Relaxed structures: Ti2Pt3Zn

Films of Ti2Pt3Zn with (100) faces were cut to different thicknesses. Each has the bulk's composition, and bare surfaces. Indices refer to the conventional cell of the ordered crystal (C2/m). On the tetragonal axes of the simpler crystal in which Ti and Zn aren't told apart, (100) is of the type {112}. The in-plane lattice was held at the bulk's, and all atoms relaxed.

Ti2Pt3Zn (C2/m), spin-polarized, relaxed in PBEsol:
{"group": "C2/m", "cell": {"a": 8.522, "b": 3.924, "c": 10.936, "beta": 106.05}, "sites": [["Pt", "4i", 0.0033, 0, 0.2486], ["Pt", "4i", 0.1653, 0.5, 0.9187], ["Pt", "4i", 0.1662, 0.5, 0.4176], ["Ti", "2a", 0, 0, 0], ["Ti", "2c", 0, 0, 0.5], ["Ti", "4i", 0.1656, 0.5, 0.6692], ["Zn", "4i", 0.1684, 0.5, 0.1677]]}

The (100) surface of Ti2Pt3Zn (C2/m), 4.1 Å film, spin-polarized, relaxed in r2SCAN:
12
Lattice="10.9916 0 0 0 3.9552 0 0 0 15.7583" pbc="T T F"
Pt 0.229 0 6.56
Zn 2.843 0 6.591
Ti 8.364 0 6.609
Pt 5.57 0 6.719
Pt 9.475 1.978 7.545
Ti 1.184 1.978 7.879
Ti 6.68 1.978 7.879
Pt 3.886 1.978 8.213
Pt 7.79 0 9.039
Ti 4.997 0 9.15
Pt 2.14 0 9.198
Zn 10.518 0 9.167

The (100) surface of Ti2Pt3Zn (C2/m), 4.1 Å film, spin-polarized, relaxed in PBEsol:
12
Lattice="10.9357 0 0 0 3.924 0 0 0 15.7583" pbc="T T F"
Pt 0.199 0 6.577
Zn 2.81 0 6.578
Ti 8.296 0 6.606
Pt 5.522 0 6.732
Pt 9.419 1.962 7.565
Ti 1.178 1.962 7.879
Ti 6.646 1.962 7.879
Pt 3.873 1.962 8.193
Pt 7.77 0 9.027
Pt 2.157 0 9.181
Ti 4.997 0 9.153
Zn 10.483 0 9.181

The (100) surface of Ti2Pt3Zn (C2/m), 8.2 Å film, spin-polarized, relaxed in r2SCAN:
24
Lattice="10.9916 0 0 0 3.9552 0 0 0 19.8535" pbc="T T F"
Zn 2.954 0 6.515
Ti 8.488 0 6.584
Pt 0.353 0 6.709
Pt 5.718 0 6.686
Ti 6.877 1.978 7.744
Ti 1.391 1.978 7.803
Pt 9.546 1.978 7.798
Pt 4.004 1.978 7.922
Ti 5.236 0 9.202
Zn 10.756 0 9.232
Pt 2.584 0 9.388
Pt 8.086 0 9.352
Pt 0.969 1.978 10.465
Pt 6.458 1.978 10.501
Zn 3.789 1.978 10.621
Ti 9.308 1.978 10.652
Pt 10.54 0 11.931
Ti 2.162 0 12.05
Pt 4.999 0 12.056
Ti 7.668 0 12.109
Pt 3.2 1.978 13.145
Pt 8.826 1.978 13.167
Zn 0.599 1.978 13.338
Ti 6.056 1.978 13.269

The (100) surface of Ti2Pt3Zn (C2/m), 8.2 Å film, spin-polarized, relaxed in PBEsol:
24
Lattice="10.9357 0 0 0 3.924 0 0 0 19.8535" pbc="T T F"
Zn 2.878 0 6.53
Ti 8.425 0 6.582
Pt 0.27 0 6.728
Pt 5.659 0 6.707
Ti 1.34 1.962 7.825
Ti 6.777 1.962 7.769
Pt 9.434 1.962 7.804
Pt 3.962 1.962 7.926
Ti 5.199 0 9.214
Pt 8.004 0 9.312
Zn 10.689 0 9.252
Pt 2.543 0 9.358
Pt 0.992 1.962 10.496
Pt 6.467 1.962 10.541
Zn 3.781 1.962 10.601
Ti 9.272 1.962 10.639
Pt 10.509 0 11.927
Ti 2.195 0 12.028
Pt 5.036 0 12.05
Ti 7.694 0 12.084
Pt 3.265 1.962 13.125
Pt 8.812 1.962 13.147
Zn 0.657 1.962 13.324
Ti 6.046 1.962 13.272

The (100) surface of Ti2Pt3Zn (C2/m), 12.3 Å film, spin-polarized, relaxed in r2SCAN:
36
Lattice="10.9916 0 0 0 3.9552 0 0 0 23.9486" pbc="T T F"
Zn 2.969 0 6.545
Ti 8.543 0 6.546
Pt 5.723 0 6.638
Pt 0.371 0 6.741
Ti 6.884 1.978 7.672
Pt 9.575 1.978 7.793
Ti 1.386 1.978 7.855
Pt 4.041 1.978 7.954
Ti 5.301 0 9.159
Pt 8.075 0 9.219
Zn 10.813 0 9.292
Pt 2.595 0 9.36
Pt 6.579 1.978 10.516
Pt 1.085 1.978 10.634
Zn 3.873 1.978 10.621
Ti 9.361 1.978 10.619
Pt 5.118 0 11.913
Ti 2.369 0 11.974
Ti 7.864 0 11.974
Pt 10.611 0 12.035
Zn 0.865 1.978 13.328
Pt 3.652 1.978 13.315
Ti 6.368 1.978 13.33
Pt 9.15 1.978 13.432
Pt 2.142 0 14.588
Zn 4.916 0 14.657
Pt 7.654 0 14.729
Ti 10.428 0 14.79
Pt 0.697 1.978 15.994
Ti 3.351 1.978 16.093
Pt 6.154 1.978 16.156
Ti 8.845 1.978 16.276
Pt 4.366 0 17.207
Pt 10.006 0 17.311
Zn 1.769 0 17.404
Ti 7.186 0 17.403

The (100) surface of Ti2Pt3Zn (C2/m), 12.3 Å film, spin-polarized, relaxed in PBEsol:
36
Lattice="10.9357 0 0 0 3.924 0 0 0 23.9486" pbc="T T F"
Zn 2.864 0 6.567
Ti 8.444 0 6.554
Pt 5.643 0 6.678
Pt 0.264 0 6.768
Ti 6.757 1.962 7.728
Pt 9.438 1.962 7.787
Ti 1.313 1.962 7.886
Pt 3.97 1.962 7.959
Ti 5.228 0 9.195
Pt 7.976 0 9.215
Zn 10.707 0 9.318
Pt 2.527 0 9.352
Pt 6.545 1.962 10.547
Pt 1.061 1.962 10.649
Zn 3.824 1.962 10.616
Ti 9.281 1.962 10.628
Pt 5.091 0 11.907
Ti 2.357 0 11.974
Ti 7.825 0 11.974
Pt 10.558 0 12.042
Zn 0.89 1.962 13.333
Pt 3.652 1.962 13.299
Ti 6.368 1.962 13.321
Pt 9.104 1.962 13.402
Pt 2.187 0 14.596
Zn 4.942 0 14.63
Pt 7.673 0 14.734
Ti 10.421 0 14.753
Pt 0.743 1.962 15.99
Ti 3.4 1.962 16.063
Pt 6.211 1.962 16.162
Ti 8.892 1.962 16.221
Pt 4.45 0 17.18
Pt 10.006 0 17.271
Zn 1.85 0 17.382
Ti 7.205 0 17.394
